Monoclinic Ti4Ir4SiGe3 from first principles

Ti4Ir4SiGe3 was derived from TiIrSi (Pnma) by replacing 75% of the Si by Ge in an ordered pattern.

Method
r2SCAN: meta-GGA DFT (our DFT code), gave the structure
HSE06: hybrid DFT (our DFT code), relaxed for itself
SevenNet-l3i5: machine-learned potential, relaxed for itself

Computing times, on virtual CPUs of a shared Intel Xeon server
Method | k-points | One run
r2SCAN (our DFT code) | 5×8×4 | 4.6 min on 2 CPUs
r2SCAN (VASP) | 5×8×4 | not given
r2SCAN+D3(BJ) (our DFT code) | 5×8×4 | 6.5 min on 1 CPU
HSE06 (our DFT code) | 5×8×4 | 2.7 min on 16 CPUs
SevenNet-l3i5 | n/a | 1.3 s on 1 CPU
One run is the wall time to compute the 12-atom cell from scratch, at fixed geometry with those k-points, plus any analysis of its bands, orbitals and charges, which differs between methods.

HSE06 tends to make a metal's bands too wide and its moments too large, so a GGA is often nearer to measurement. The density of states is a broadened average over interpolated bands, and can be 20% or more from the value at the Fermi level itself.

Structure
The crystal is monoclinic (Pm). Its primitive cell in extended XYZ format, in Å:
12
Lattice="6.2881 0 0.0021 0 3.9172 0 0.0024 0 7.331" pbc="T T T"
Ge 4.784 0.979 2.766
Ge 1.511 2.938 4.567
Ge 4.631 2.938 6.447
Si 1.707 0.979 0.898
Ti 3.309 0.979 5.019
Ti 2.968 2.938 2.317
Ti 6.151 2.938 1.363
Ti 0.173 0.979 5.96
Ir 4.079 0.979 0.443
Ir 2.117 2.938 6.964
Ir 5.335 2.938 4.123
Ir 0.978 0.979 3.133

Properties
Property | r2SCAN | HSE06 | SevenNet-l3i5
Formation energy (eV/atom) | −0.855 | −0.935 | −0.811
Volume per atom (Å³) | 15.05 | 14.92 | 15.36
Density of states within 0.4 eV of E_F (states/eV per atom) | 0.63 | 0.41 | n/a

It has no band gap in r2SCAN, and the states at the Fermi level are mainly Ti d and Ir d. It has none in HSE06 either.